Relaxed structures: LaPO4

In LaPO4, one P atom in 6 was replaced by Si, Ge or Sn. All runs used one cell of 36 atoms, in which the atoms and the lattice relaxed.

LaPO4 (P6222), relaxed in r2SCAN:
{"group": "P6_222", "cell": {"a": 7.239, "c": 6.463}, "sites": [["La", "3d", 0, 0.5, "1/6"], ["O", "12k", 0.136, 0.4477, 0.8122], ["P", "3c", 0, 0.5, "2/3"]]}

Si substituting for P in LaPO4 (P6222), 1 in 6, spin-polarized, relaxed in r2SCAN:
{"group": "C222", "cell": {"a": 7.249, "b": 12.56, "c": 12.986}, "sites": [["La", "4j", 0, 0.5, 0.2506], ["La", "4k", 0.25, 0.25, 0.4165], ["La", "4k", 0.25, 0.25, 0.9147], ["O", "8l", 0.0872, 0.2257, 0.0944], ["O", "8l", 0.0882, 0.2232, 0.5923], ["O", "8l", 0.12, 0.4319, 0.4276], ["O", "8l", 0.1271, 0.43, 0.923], ["O", "8l", 0.2065, 0.3438, 0.7368], ["O", "8l", 0.2106, 0.3444, 0.2393], ["P", "2c", 0, 0.5, 0.5], ["P", "4k", 0.25, 0.25, 0.1669], ["P", "4k", 0.25, 0.25, 0.6647], ["Si", "2b", 0, 0.5, 0]]}

Si substituting for P in LaPO4 (P6222), 1 in 6, spin-polarized, relaxed in PBEsol:
{"group": "C222", "cell": {"a": 7.22, "b": 12.465, "c": 12.917}, "sites": [["La", "4j", 0, 0.5, 0.2493], ["La", "4k", 0.25, 0.25, 0.416], ["La", "4k", 0.25, 0.25, 0.9149], ["O", "8l", 0.0867, 0.2239, 0.0932], ["O", "8l", 0.0872, 0.2225, 0.5909], ["O", "8l", 0.1211, 0.4313, 0.4266], ["O", "8l", 0.1265, 0.4291, 0.921], ["O", "8l", 0.2064, 0.3445, 0.7373], ["O", "8l", 0.2093, 0.345, 0.2402], ["P", "2c", 0, 0.5, 0.5], ["P", "4k", 0.25, 0.25, 0.1665], ["P", "4k", 0.25, 0.25, 0.6639], ["Si", "2b", 0, 0.5, 0]]}

Si substituting for P in LaPO4 (P6222), 1 in 6, spin-polarized, relaxed in HSE06:
{"group": "C222", "cell": {"a": 7.232, "b": 12.565, "c": 12.962}, "sites": [["La", "4j", 0, 0.5, 0.2518], ["La", "4k", 0.25, 0.25, 0.4165], ["La", "4k", 0.25, 0.25, 0.9146], ["O", "8l", 0.0874, 0.2258, 0.0942], ["O", "8l", 0.0882, 0.2236, 0.5924], ["O", "8l", 0.1198, 0.4321, 0.4274], ["O", "8l", 0.1272, 0.4304, 0.9232], ["O", "8l", 0.2067, 0.3435, 0.7372], ["O", "8l", 0.21, 0.3441, 0.2394], ["P", "2c", 0, 0.5, 0.5], ["P", "4k", 0.25, 0.25, 0.1669], ["P", "4k", 0.25, 0.25, 0.6649], ["Si", "2b", 0, 0.5, 0]]}

Ge substituting for P in LaPO4 (P6222), 1 in 6, spin-polarized, relaxed in r2SCAN:
{"group": "C222", "cell": {"a": 7.251, "b": 12.566, "c": 13.097}, "sites": [["Ge", "2b", 0, 0.5, 0], ["La", "4j", 0, 0.5, 0.2514], ["La", "4k", 0.25, 0.25, 0.4153], ["La", "4k", 0.25, 0.25, 0.9123], ["O", "8l", 0.088, 0.2248, 0.0945], ["O", "8l", 0.0885, 0.2224, 0.5899], ["O", "8l", 0.1199, 0.4316, 0.4283], ["O", "8l", 0.1338, 0.4276, 0.914], ["O", "8l", 0.2055, 0.3432, 0.733], ["O", "8l", 0.2093, 0.3439, 0.2389], ["P", "2c", 0, 0.5, 0.5], ["P", "4k", 0.25, 0.25, 0.1664], ["P", "4k", 0.25, 0.25, 0.6614]]}

Ge substituting for P in LaPO4 (P6222), 1 in 6, spin-polarized, relaxed in PBEsol:
{"group": "C222", "cell": {"a": 7.221, "b": 12.507, "c": 13.012}, "sites": [["Ge", "2c", 0, 0.5, 0.5], ["La", "4j", 0, 0.5, 0.2488], ["La", "4k", 0.25, 0.25, 0.4122], ["La", "4k", 0.25, 0.25, 0.9152], ["O", "8l", 0.0869, 0.2244, 0.5933], ["O", "8l", 0.0874, 0.2221, 0.0888], ["O", "8l", 0.121, 0.4312, 0.9272], ["O", "8l", 0.1347, 0.4273, 0.4127], ["O", "8l", 0.2054, 0.344, 0.2339], ["O", "8l", 0.2093, 0.3446, 0.7399], ["P", "2b", 0, 0.5, 0], ["P", "4k", 0.25, 0.25, 0.1613], ["P", "4k", 0.25, 0.25, 0.6663]]}

Ge substituting for P in LaPO4 (P6222), 1 in 6, spin-polarized, relaxed in HSE06:
{"group": "C222", "cell": {"a": 7.229, "b": 12.548, "c": 13.091}, "sites": [["Ge", "2b", 0, 0.5, 0], ["La", "4j", 0, 0.5, 0.254], ["La", "4k", 0.25, 0.25, 0.4156], ["La", "4k", 0.25, 0.25, 0.9111], ["O", "8l", 0.0878, 0.2252, 0.0944], ["O", "8l", 0.0884, 0.223, 0.5902], ["O", "8l", 0.12, 0.4319, 0.4283], ["O", "8l", 0.1324, 0.428, 0.9134], ["O", "8l", 0.206, 0.3432, 0.7335], ["O", "8l", 0.2096, 0.3439, 0.2389], ["P", "2c", 0, 0.5, 0.5], ["P", "4k", 0.25, 0.25, 0.1665], ["P", "4k", 0.25, 0.25, 0.6618]]}

Sn substituting for P in LaPO4 (P6222), 1 in 6, spin-polarized, relaxed in r2SCAN:
{"group": "C222", "cell": {"a": 7.249, "b": 12.612, "c": 13.295}, "sites": [["La", "4j", 0, 0.5, 0.2559], ["La", "4k", 0.25, 0.25, 0.4143], ["La", "4k", 0.25, 0.25, 0.9043], ["O", "8l", 0.0873, 0.2268, 0.0953], ["O", "8l", 0.0889, 0.2213, 0.586], ["O", "8l", 0.1197, 0.4315, 0.4293], ["O", "8l", 0.1478, 0.4265, 0.9015], ["O", "8l", 0.2026, 0.3424, 0.7265], ["O", "8l", 0.2105, 0.3437, 0.2383], ["P", "2c", 0, 0.5, 0.5], ["P", "4k", 0.25, 0.25, 0.1663], ["P", "4k", 0.25, 0.25, 0.6564], ["Sn", "2b", 0, 0.5, 0]]}

Sn substituting for P in LaPO4 (P6222), 1 in 6, spin-polarized, relaxed in PBEsol:
{"group": "C222", "cell": {"a": 7.219, "b": 12.549, "c": 13.206}, "sites": [["La", "4j", 0, 0.5, 0.2557], ["La", "4k", 0.25, 0.25, 0.4142], ["La", "4k", 0.25, 0.25, 0.9043], ["O", "8l", 0.0862, 0.2268, 0.0942], ["O", "8l", 0.0878, 0.2209, 0.585], ["O", "8l", 0.1208, 0.431, 0.4283], ["O", "8l", 0.1492, 0.4264, 0.9003], ["O", "8l", 0.2025, 0.3431, 0.7276], ["O", "8l", 0.2109, 0.3445, 0.2394], ["P", "2c", 0, 0.5, 0.5], ["P", "4k", 0.25, 0.25, 0.1664], ["P", "4k", 0.25, 0.25, 0.6563], ["Sn", "2b", 0, 0.5, 0]]}

Sn substituting for P in LaPO4 (P6222), 1 in 6, spin-polarized, relaxed in HSE06:
{"group": "C222", "cell": {"a": 7.222, "b": 12.586, "c": 13.31}, "sites": [["La", "4j", 0, 0.5, 0.2588], ["La", "4k", 0.25, 0.25, 0.4146], ["La", "4k", 0.25, 0.25, 0.9011], ["O", "8l", 0.0865, 0.2272, 0.0965], ["O", "8l", 0.0886, 0.2221, 0.5865], ["O", "8l", 0.1198, 0.4318, 0.4294], ["O", "8l", 0.1457, 0.4267, 0.9013], ["O", "8l", 0.2037, 0.3425, 0.7271], ["O", "8l", 0.2109, 0.3438, 0.2391], ["P", "2c", 0, 0.5, 0.5], ["P", "4k", 0.25, 0.25, 0.1672], ["P", "4k", 0.25, 0.25, 0.6567], ["Sn", "2b", 0, 0.5, 0]]}
